Relaxed structures from a DFT study of Cu on Ti's site in BaTiO3 (R3m)

They can include metastable forms and reference structures, such as a clean host or a free molecule. Learned potentials proposed many of the starting structures, and made any amorphous part.

A periodic cell (Ba12CuO36Ti11, charge -3), relaxed in DD-RSH-CAM:
60
Lattice="-5.6797 6.5584 -4.6628 2.8399 8.198 4.6628 5.6797 6.5584 -4.6628" pbc="T T T"
Ba 0.001 13.126 -9.273
O 1.6 12.189 -7.055
Ba 0.002 9.912 -6.971
O -2.853 9.763 -6.905
O 2.853 9.759 -6.902
O 1.476 17.274 -6.913
Cu 0.006 13.126 -5.924
Ba -2.784 11.495 -4.693
Ba 2.793 11.514 -4.671
O -2.818 6.522 -4.605
Ba 0.003 6.538 -4.647
O 2.82 6.506 -4.595
O 4.266 9.074 -4.606
O -1.402 8.985 -4.53
O 1.417 8.98 -4.535
O 1.551 14.045 -4.455
O 4.242 13.998 -4.539
O 2.856 16.422 -4.54
O 0.009 11.286 -4.444
Ti 5.663 9.791 -3.567
Ti 2.871 14.807 -3.568
Ti 0.019 9.768 -3.535
O 4.089 5.62 -2.389
O 5.676 8.416 -2.401
Ba 0.012 13.105 -2.393
Ba -2.888 8.165 -2.323
Ba 2.893 8.18 -2.302
Ba 5.672 13.104 -2.334
O -1.361 5.763 -2.236
O 1.361 5.757 -2.234
O 0.007 8.155 -2.188
O 1.462 10.644 -2.2
O -1.471 10.65 -2.207
O 4.214 10.721 -2.25
O -2.842 13.089 -2.183
O 2.844 13.103 -2.207
O -1.394 15.599 -2.179
O 1.404 15.632 -2.204
O 4.293 15.615 -2.202
Ti -2.841 11.474 -1.257
Ti 0.006 16.399 -1.253
Ti 0.001 6.501 -1.223
Ti 2.844 11.532 -1.204
Ti 5.677 16.406 -1.245
Ba 5.663 9.798 -0.04
Ba 0.019 9.85 -0.017
O 1.403 2.527 0.06
O -0.009 4.985 0.062
O 1.435 7.405 0.134
O 2.827 9.804 0.136
O -1.374 12.299 0.051
O 1.439 12.285 0.065
O 4.238 12.261 0.069
O 7.057 12.277 0.058
O 4.134 7.447 0.223
Ti 2.811 8.207 1.109
Ti 5.747 13.14 1.089
Ti -0.063 13.153 1.075
Ba 2.842 11.491 2.315
O 1.382 9.028 2.486
